Relaxed structures: CrFe2ZnN

In CrFe2ZnN, every Fe atom was replaced by V, Cu or Ru. Each began in the structure of CrFe2ZnN, and the atoms and the lattice relaxed within its symmetry.

CrFe2ZnN (P4/mmm), spin-polarized, relaxed in PBEsol (our DFT code):
{"group": "P4/mmm", "cell": {"a": 3.699, "c": 3.77}, "sites": [["Cr", "1a", 0, 0, 0], ["Fe", "2e", 0, 0.5, 0.5], ["N", "1b", 0, 0, 0.5], ["Zn", "1c", 0.5, 0.5, 0]]}

CrFe2ZnN (P4/mmm), spin-polarized, relaxed in AM05 (VASP):
{"group": "P4/mmm", "cell": {"a": 3.708, "c": 3.762}, "sites": [["Cr", "1a", 0, 0, 0], ["Fe", "2e", 0, 0.5, 0.5], ["N", "1b", 0, 0, 0.5], ["Zn", "1c", 0.5, 0.5, 0]]}

CrFe2ZnN (P4/mmm), spin-polarized, relaxed in GAM (VASP) (doubtful):
{"group": "P4/mmm", "cell": {"a": 3.871, "c": 4.021}, "sites": [["Cr", "1a", 0, 0, 0], ["Fe", "2e", 0, 0.5, 0.5], ["N", "1b", 0, 0, 0.5], ["Zn", "1c", 0.5, 0.5, 0]]}

CrV2ZnN (P4/mmm), spin-polarized, relaxed in AM05 (VASP):
{"group": "P4/mmm", "cell": {"a": 3.899, "c": 3.738}, "sites": [["Cr", "1a", 0, 0, 0], ["N", "1b", 0, 0, 0.5], ["V", "2e", 0, 0.5, 0.5], ["Zn", "1c", 0.5, 0.5, 0]]}

CrV2ZnN (P4/mmm), spin-polarized, relaxed in r2SCAN (our DFT code) (doubtful):
{"group": "P4/mmm", "cell": {"a": 3.964, "c": 3.903}, "sites": [["Cr", "1a", 0, 0, 0], ["N", "1b", 0, 0, 0.5], ["V", "2e", 0, 0.5, 0.5], ["Zn", "1c", 0.5, 0.5, 0]]}

CrCu2ZnN (P4/mmm), spin-polarized, relaxed in AM05 (VASP):
{"group": "P4/mmm", "cell": {"a": 3.872, "c": 3.742}, "sites": [["Cr", "1a", 0, 0, 0], ["Cu", "2e", 0, 0.5, 0.5], ["N", "1b", 0, 0, 0.5], ["Zn", "1c", 0.5, 0.5, 0]]}

CrCu2ZnN (P4/mmm), spin-polarized, relaxed in r2SCAN (our DFT code) (doubtful):
{"group": "P4/mmm", "cell": {"a": 3.885, "c": 3.953}, "sites": [["Cr", "1a", 0, 0, 0], ["Cu", "2e", 0, 0.5, 0.5], ["N", "1b", 0, 0, 0.5], ["Zn", "1c", 0.5, 0.5, 0]]}

CrRu2ZnN (P4/mmm), spin-polarized, relaxed in AM05 (VASP):
{"group": "P4/mmm", "cell": {"a": 3.97, "c": 3.794}, "sites": [["Cr", "1a", 0, 0, 0], ["N", "1b", 0, 0, 0.5], ["Ru", "2e", 0, 0.5, 0.5], ["Zn", "1c", 0.5, 0.5, 0]]}

CrRu2ZnN (P4/mmm), spin-polarized, relaxed in GAM (VASP):
{"group": "P4/mmm", "cell": {"a": 4.057, "c": 3.885}, "sites": [["Cr", "1a", 0, 0, 0], ["N", "1b", 0, 0, 0.5], ["Ru", "2e", 0, 0.5, 0.5], ["Zn", "1c", 0.5, 0.5, 0]]}

CrRu2ZnN (P4/mmm), spin-polarized, relaxed in r2SCAN (our DFT code):
{"group": "P4/mmm", "cell": {"a": 4.02, "c": 3.834}, "sites": [["Cr", "1a", 0, 0, 0], ["N", "1b", 0, 0, 0.5], ["Ru", "2e", 0, 0.5, 0.5], ["Zn", "1c", 0.5, 0.5, 0]]}

CrV2ZnN (P4/mmm), held on the lattice of CrFe2ZnN, spin-polarized, relaxed in PBEsol (our DFT code):
{"group": "P4/mmm", "cell": {"a": 3.699, "c": 3.77}, "sites": [["Cr", "1a", 0, 0, 0], ["N", "1b", 0, 0, 0.5], ["V", "2e", 0, 0.5, 0.5], ["Zn", "1c", 0.5, 0.5, 0]]}

CrV2ZnN (P4/mmm), held on the lattice of CrFe2ZnN, spin-polarized, relaxed in AM05 (VASP):
{"group": "P4/mmm", "cell": {"a": 3.708, "c": 3.763}, "sites": [["Cr", "1a", 0, 0, 0], ["N", "1b", 0, 0, 0.5], ["V", "2e", 0, 0.5, 0.5], ["Zn", "1c", 0.5, 0.5, 0]]}

CrV2ZnN (P4/mmm), held on the lattice of CrFe2ZnN, spin-polarized, relaxed in r2SCAN (our DFT code) (doubtful):
{"group": "P4/mmm", "cell": {"a": 3.806, "c": 3.785}, "sites": [["Cr", "1a", 0, 0, 0], ["N", "1b", 0, 0, 0.5], ["V", "2e", 0, 0.5, 0.5], ["Zn", "1c", 0.5, 0.5, 0]]}
